Relaxed structures: In3GaAs4

A uniaxial stress strained In3GaAs4 along [111]. Positive strain is tensile. The atoms and the rest of the lattice relaxed, so that the only stress is the imposed one.

In3GaAs4 (P-43m), -0.8% uniaxial strain along [111], relaxed in PBE (Quantum ESPRESSO):
{"group": "R3m", "cell": {"a": 8.617, "c": 10.446}, "sites": [["As", "3a", 0, 0, 0.2593], ["As", "9b", 0.0133, 0.5067, 0.246], ["Ga", "3a", 0, 0, 0.5004], ["In", "9b", 0, 0.5, 0.5007]]}

In3GaAs4 (P-43m), +0.8% uniaxial strain along [111], relaxed in PBE (Quantum ESPRESSO):
{"group": "R3m", "cell": {"a": 8.581, "c": 10.614}, "sites": [["As", "3a", 0, 0, 0.7394], ["As", "9b", 0.1733, 0.3465, 0.0861], ["Ga", "3a", 0, 0, 0.5002], ["In", "9b", 0.0001, 0.5001, 0.5006]]}

In3GaAs4 (P-43m), +1.6% uniaxial strain along [111], relaxed in PBE (Quantum ESPRESSO):
{"group": "R3m", "cell": {"a": 8.569, "c": 10.698}, "sites": [["As", "3a", 0, 0, 0.7389], ["As", "9b", 0.1732, 0.3463, 0.0858], ["Ga", "3a", 0, 0, 0.5003], ["In", "9b", 0.0003, 0.5002, 0.5012]]}

In3GaAs4 (P-43m), +1.6% uniaxial strain along [111], other dimensions held, relaxed in PBE (Quantum ESPRESSO):
{"group": "R3m", "cell": {"a": 8.598, "c": 10.698}, "sites": [["As", "3a", 0, 0, 0.2391], ["As", "9b", 0.1731, 0.3463, 0.5859], ["Ga", "3a", 0, 0, 0.0002], ["In", "9b", 0.0003, 0.5001, 0.001]]}
